Crystal record: ZnSnNP (P3m1)

This crystal was modelled from MgGeNP (P3m1; itself made from AlN by substitution) by replacing Mg by Zn, then replacing Ge by Sn.

PBEsol: plane-wave DFT (Quantum ESPRESSO), gave the structure
MACE-MPA-0: machine-learned potential, relaxed for itself

Computing times, on virtual CPUs of a shared server
Method | k-points | One run
PBEsol (Quantum ESPRESSO) | 11×11×6 | 2.8 min on 2 CPUs
MACE-MPA-0 | n/a | under 1 s on 1 CPU
One run is the wall time to compute the 4-atom cell from scratch, at fixed geometry with those k-points, plus any analysis of its bands, orbitals and charges, which differs between methods.

The density of states is a broadened average over interpolated bands, and can be 20% or more from the value at the Fermi level itself. The formation energy's elemental references include orthorhombic P. The Fermi velocity is from interpolated bands, which at times puts it 10 to 20% too low.

data_ZnSnNP
_symmetry_space_group_name_H-M 'P3m1'
_symmetry_Int_Tables_number 156
_cell_length_a 3.671
_cell_length_b 3.671
_cell_length_c 5.992
_cell_angle_alpha 90
_cell_angle_beta 90
_cell_angle_gamma 120
loop_
_atom_site_label
_atom_site_fract_x
_atom_site_fract_y
_atom_site_fract_z
N1 0.3333 0.6667 0.8681
Zn1 0.3333 0.6667 0.5254
P1 0 0 0.3909
Sn1 0 0 0.9756

At 0 K, MACE-MPA-0 finds it unstable, with imaginary vibration in a supercell of 32 atoms (down to 28i cm⁻¹). In PBEsol it is unstable against its elements.

Property | PBEsol | MACE-MPA-0
Formation energy (eV/atom) | 0.090 | 0.051
Volume per atom (Å³) | 17.49 | 17.66
Bulk modulus (GPa) | n/a | 102
Density of states at E_F (states/eV per atom) | 0.30 | n/a
Mean Fermi velocity (10⁵ m/s) | 3.5 | n/a

It has no band gap in PBEsol.